Relaxed structures: Hf3AlP

In Hf3AlP, a fraction x of the Al atoms was replaced by In. Every composition used one cell of 10 atoms with 2 of these sites, and the atoms and the lattice relaxed.

Hf3AlP (Cmcm), relaxed in HSEsol:
{"group": "Cmcm", "cell": {"a": 3.533, "b": 11.588, "c": 9.469}, "sites": [["Al", "4c", 0, 0.2537, 0.25], ["Hf", "4c", 0, 0.0529, 0.75], ["Hf", "8f", 0, 0.3565, 0.5542], ["P", "4a", 0, 0, 0]]}

Hf6AlInP2 (Amm2), relaxed in PBEsol:
{"group": "Amm2", "cell": {"a": 9.588, "b": 3.559, "c": 11.582}, "sites": [["Al", "2a", 0, 0, 0.2568], ["Hf", "2a", 0, 0, 0.9472], ["Hf", "2b", 0.5, 0, 0.0402], ["Hf", "4c", 0.187, 0, 0.6447], ["Hf", "4c", 0.2926, 0, 0.3574], ["In", "2b", 0.5, 0, 0.7454], ["P", "4c", 0.2479, 0, 0.0031]]}

Hf6AlInP2 (Amm2), relaxed in HSE06:
{"group": "Amm2", "cell": {"a": 9.633, "b": 3.569, "c": 11.808}, "sites": [["Al", "2a", 0, 0, 0.2569], ["Hf", "2a", 0, 0, 0.9465], ["Hf", "2b", 0.5, 0, 0.0403], ["Hf", "4c", 0.1875, 0, 0.6435], ["Hf", "4c", 0.2925, 0, 0.3592], ["In", "2b", 0.5, 0, 0.7447], ["P", "4c", 0.2478, 0, 0.0031]]}

Hf6AlInP2 (Amm2), relaxed in HSEsol:
{"group": "Amm2", "cell": {"a": 9.567, "b": 3.547, "c": 11.688}, "sites": [["Al", "2a", 0, 0, 0.2562], ["Hf", "2a", 0, 0, 0.9467], ["Hf", "2b", 0.5, 0, 0.041], ["Hf", "4c", 0.1883, 0, 0.6436], ["Hf", "4c", 0.293, 0, 0.3589], ["In", "2b", 0.5, 0, 0.7451], ["P", "4c", 0.248, 0, 0.003]]}

Hf3InP (Cmcm), relaxed in PBEsol:
{"group": "Cmcm", "cell": {"a": 3.571, "b": 11.698, "c": 9.689}, "sites": [["Hf", "4c", 0, 0.039, 0.75], ["Hf", "8f", 0, 0.3582, 0.5507], ["In", "4c", 0, 0.2584, 0.25], ["P", "4a", 0, 0, 0]]}

Hf3InP (Cmcm), relaxed in HSE06:
{"group": "Cmcm", "cell": {"a": 3.588, "b": 11.902, "c": 9.747}, "sites": [["Hf", "4c", 0, 0.0396, 0.75], ["Hf", "8f", 0, 0.3597, 0.5512], ["In", "4c", 0, 0.2586, 0.25], ["P", "4a", 0, 0, 0]]}

Hf3InP (Cmcm), relaxed in HSEsol:
{"group": "Cmcm", "cell": {"a": 3.564, "b": 11.777, "c": 9.672}, "sites": [["Hf", "4c", 0, 0.0402, 0.75], ["Hf", "8f", 0, 0.3595, 0.5513], ["In", "4c", 0, 0.2582, 0.25], ["P", "4a", 0, 0, 0]]}
